Relaxed structures: CoGe2

Biaxial strain was applied to CoGe2 in the (001) plane. Positive strain is tensile. The atoms and the rest of the lattice relaxed, so that the only stress is the imposed one.

CoGe2 (Cmce), -1.5% biaxial strain in the (001) plane, relaxed in r2SCAN:
{"group": "Cmce", "cell": {"a": 10.629, "b": 5.519, "c": 5.662}, "sites": [["Co", "8d", 0.1173, 0, 0], ["Ge", "8e", 0.25, 0.2483, 0.25], ["Ge", "8f", 0, 0.157, 0.3415]]}

CoGe2 (Cmce), -1.5% biaxial strain in the (001) plane, relaxed in PBEsol:
{"group": "Cmce", "cell": {"a": 10.593, "b": 5.506, "c": 5.654}, "sites": [["Co", "8d", 0.1172, 0, 0], ["Ge", "8e", 0.25, 0.248, 0.75], ["Ge", "8f", 0, 0.1568, 0.3409]]}

CoGe2 (Cmce), -1.5% biaxial strain in the (001) plane, relaxed in HSE06:
{"group": "Cmce", "cell": {"a": 10.609, "b": 5.478, "c": 5.62}, "sites": [["Co", "8d", 0.1182, 0, 0], ["Ge", "8e", 0.25, 0.2495, 0.25], ["Ge", "8f", 0, 0.1582, 0.3401]]}

CoGe2 (Cmce), -0.75% biaxial strain in the (001) plane, relaxed in r2SCAN:
{"group": "Cmce", "cell": {"a": 10.71, "b": 5.561, "c": 5.633}, "sites": [["Co", "8d", 0.1171, 0, 0], ["Ge", "8e", 0.25, 0.2482, 0.25], ["Ge", "8f", 0, 0.1577, 0.3416]]}

CoGe2 (Cmce), -0.75% biaxial strain in the (001) plane, relaxed in PBEsol:
{"group": "Cmce", "cell": {"a": 10.674, "b": 5.547, "c": 5.623}, "sites": [["Co", "8d", 0.1169, 0, 0], ["Ge", "8e", 0.25, 0.248, 0.75], ["Ge", "8f", 0, 0.1577, 0.3411]]}

CoGe2 (Cmce), -0.75% biaxial strain in the (001) plane, relaxed in HSE06:
{"group": "Cmce", "cell": {"a": 10.689, "b": 5.52, "c": 5.591}, "sites": [["Co", "8d", 0.1181, 0, 0], ["Ge", "8e", 0.25, 0.2494, 0.25], ["Ge", "8f", 0, 0.159, 0.3401]]}

CoGe2 (Cmce), +0.75% biaxial strain in the (001) plane, relaxed in r2SCAN:
{"group": "Cmce", "cell": {"a": 10.872, "b": 5.645, "c": 5.578}, "sites": [["Co", "8d", 0.1168, 0, 0], ["Ge", "8e", 0.25, 0.248, 0.75], ["Ge", "8f", 0, 0.159, 0.6584]]}

CoGe2 (Cmce), +0.75% biaxial strain in the (001) plane, relaxed in PBEsol:
{"group": "Cmce", "cell": {"a": 10.835, "b": 5.631, "c": 5.564}, "sites": [["Co", "8d", 0.1165, 0, 0], ["Ge", "8e", 0.25, 0.2482, 0.25], ["Ge", "8f", 0, 0.1595, 0.6586]]}

CoGe2 (Cmce), +0.75% biaxial strain in the (001) plane, relaxed in HSE06:
{"group": "Cmce", "cell": {"a": 10.851, "b": 5.603, "c": 5.533}, "sites": [["Co", "8d", 0.1179, 0, 0], ["Ge", "8e", 0.25, 0.2493, 0.75], ["Ge", "8f", 0, 0.1605, 0.6601]]}

CoGe2 (Cmce), +1.5% biaxial strain in the (001) plane, relaxed in r2SCAN:
{"group": "Cmce", "cell": {"a": 10.953, "b": 5.687, "c": 5.55}, "sites": [["Co", "8d", 0.1167, 0, 0], ["Ge", "8e", 0.25, 0.248, 0.75], ["Ge", "8f", 0, 0.1597, 0.6585]]}

CoGe2 (Cmce), +1.5% biaxial strain in the (001) plane, relaxed in PBEsol:
{"group": "Cmce", "cell": {"a": 10.916, "b": 5.673, "c": 5.534}, "sites": [["Co", "8d", 0.1164, 0, 0], ["Ge", "8e", 0.25, 0.2482, 0.25], ["Ge", "8f", 0, 0.1604, 0.6586]]}

CoGe2 (Cmce), +1.5% biaxial strain in the (001) plane, relaxed in HSE06:
{"group": "Cmce", "cell": {"a": 10.932, "b": 5.645, "c": 5.505}, "sites": [["Co", "8d", 0.1178, 0, 0], ["Ge", "8e", 0.25, 0.2492, 0.75], ["Ge", "8f", 0, 0.1613, 0.6604]]}

CoGe2 (Cmce), +1.5% biaxial strain in the (001) plane, other dimensions held, relaxed in r2SCAN:
{"group": "Cmce", "cell": {"a": 10.953, "b": 5.687, "c": 5.606}, "sites": [["Co", "8d", 0.1166, 0, 0], ["Ge", "8e", 0.25, 0.2477, 0.75], ["Ge", "8f", 0, 0.1594, 0.6587]]}

CoGe2 (Cmce), +1.5% biaxial strain in the (001) plane, other dimensions held, relaxed in PBEsol:
{"group": "Cmce", "cell": {"a": 10.916, "b": 5.673, "c": 5.594}, "sites": [["Co", "8d", 0.1164, 0, 0], ["Ge", "8e", 0.25, 0.2482, 0.25], ["Ge", "8f", 0, 0.16, 0.659]]}

CoGe2 (Cmce), +1.5% biaxial strain in the (001) plane, other dimensions held, relaxed in HSE06:
{"group": "Cmce", "cell": {"a": 10.932, "b": 5.645, "c": 5.562}, "sites": [["Co", "8d", 0.1178, 0, 0], ["Ge", "8e", 0.25, 0.249, 0.75], ["Ge", "8f", 0, 0.1611, 0.6607]]}
